Relaxed structures: MgAg2Cd

In MgAg2Cd, every Mg atom was replaced by Y or Zr. Each began in the structure of MgAg2Cd, and the atoms and the lattice relaxed within its symmetry.

MgAg2Cd (Fm-3m), relaxed in PBEsol (VASP):
{"group": "Fm-3m", "cell": {"a": 6.585}, "sites": [["Ag", "8c", 0.25, 0.25, 0.25], ["Cd", "4a", 0, 0, 0], ["Mg", "4b", 0, 0, 0.5]]}

MgAg2Cd (Fm-3m), relaxed in LDA (GPAW):
{"group": "Fm-3m", "cell": {"a": 6.485}, "sites": [["Ag", "8c", 0.25, 0.25, 0.25], ["Cd", "4a", 0, 0, 0], ["Mg", "4b", 0, 0, 0.5]]}

YAg2Cd (Fm-3m), unstable to distortion according to a learned potential, relaxed in PBEsol (VASP):
{"group": "Fm-3m", "cell": {"a": 6.864}, "sites": [["Ag", "8c", 0.25, 0.25, 0.25], ["Cd", "4a", 0, 0, 0], ["Y", "4b", 0, 0, 0.5]]}

YAg2Cd (Fm-3m), unstable to distortion according to a learned potential, relaxed in LDA (GPAW):
{"group": "Fm-3m", "cell": {"a": 6.767}, "sites": [["Ag", "8c", 0.25, 0.25, 0.25], ["Cd", "4a", 0, 0, 0], ["Y", "4b", 0, 0, 0.5]]}

ZrAg2Cd (Fm-3m), relaxed in PBEsol (VASP):
{"group": "Fm-3m", "cell": {"a": 6.657}, "sites": [["Ag", "8c", 0.25, 0.25, 0.25], ["Cd", "4a", 0, 0, 0], ["Zr", "4b", 0, 0, 0.5]]}

ZrAg2Cd (Fm-3m), relaxed in LDA (GPAW):
{"group": "Fm-3m", "cell": {"a": 6.574}, "sites": [["Ag", "8c", 0.25, 0.25, 0.25], ["Cd", "4a", 0, 0, 0], ["Zr", "4b", 0, 0, 0.5]]}

YAg2Cd (Fm-3m), held on the lattice of MgAg2Cd, relaxed in PBEsol (VASP):
{"group": "Fm-3m", "cell": {"a": 6.585}, "sites": [["Ag", "8c", 0.25, 0.25, 0.25], ["Cd", "4a", 0, 0, 0], ["Y", "4b", 0, 0, 0.5]]}

YAg2Cd (Fm-3m), held on the lattice of MgAg2Cd, relaxed in LDA (GPAW):
{"group": "Fm-3m", "cell": {"a": 6.485}, "sites": [["Ag", "8c", 0.25, 0.25, 0.25], ["Cd", "4a", 0, 0, 0], ["Y", "4b", 0, 0, 0.5]]}
